Crystal record: Lu2InBiO6 (R3)

Lu2InBiO6 was built from LuBiO3 (R3c) by replacing 50% of the Bi by Sb in an ordered pattern, then replacing Sb by In.

Our DFT code relaxed the cell in r2SCAN, with our DFT code's soft PAW datasets, plane waves to 500 eV, Gaussian smearing of 0.02 eV. That geometry also served for the hybrid HSE06 (VASP). A copy was also relaxed with PBEsol (our DFT code).

Computing times, on virtual CPUs of a shared AMD EPYC server
Method | k-points | One run
r2SCAN (our DFT code) | 5×5×5 | 38 s on 1 CPU
PBEsol (our DFT code) | 5×5×5 | 27 s on 1 CPU
r2SCAN+rVV10 (our DFT code) | 5×5×5 | 33 s on 1 CPU
DSH (our DFT code) | 3×3×3 | 85 s on 1 CPU
HSE06 (VASP) | 3×3×3 | not given
One run is the wall time to compute the 10-atom cell from scratch, at fixed geometry with those k-points, plus any analysis of its bands, orbitals and charges, which differs between methods. One run of DSH (our DFT code) leaves out the run for its permittivity. Semilocal runs correct the energies, forces and stresses of HSE06 (VASP) for a coarse k-mesh, and a single run's time leaves them out.

Spin-orbit coupling is left out of the properties listed below, though the crystal holds Bi. The HSE06 k-mesh is coarse, which can put its gap about 0.05 eV off.

data_Lu2InBiO6
_symmetry_space_group_name_H-M 'R3'
_symmetry_Int_Tables_number 146
_cell_length_a 5.707
_cell_length_b 5.707
_cell_length_c 14.996
_cell_angle_alpha 90
_cell_angle_beta 90
_cell_angle_gamma 120
loop_
_atom_site_label
_atom_site_fract_x
_atom_site_fract_y
_atom_site_fract_z
O1 0.0289 0.3614 0.2697
O2 0.2679 0.2977 0.1057
Lu1 0 0 0.9983
Lu2 0 0 0.5023
In1 0 0 0.2112
Bi1 0 0 0.7203

Lu has 6 O at 2.17 to 2.30 Å; In has 6 O at 2.17 to 2.26 Å; Bi has 6 O at 2.32 to 2.47 Å.

Band gap (eV): r2SCAN gives 2.93, HSE06 gives 3.65, PBEsol gives 2.53
Formation energy (eV/atom): r2SCAN gives −2.641, PBEsol gives −2.463
Volume per atom (Å³): r2SCAN gives 14.10, PBEsol gives 13.99
Mean static permittivity: r2SCAN gives 21.6, PBEsol gives 21.4
Bulk modulus (GPa): PBEsol gives 146
Harmonic-mean electron mass (m_e): r2SCAN gives 0.887, HSE06 gives 0.828, PBEsol gives 0.924

In r2SCAN the gap is nearly direct; the valence edge is mainly O p; the conduction edge is mainly Bi p and O p.

At 0 K, r2SCAN finds no imaginary vibration at the zone centre.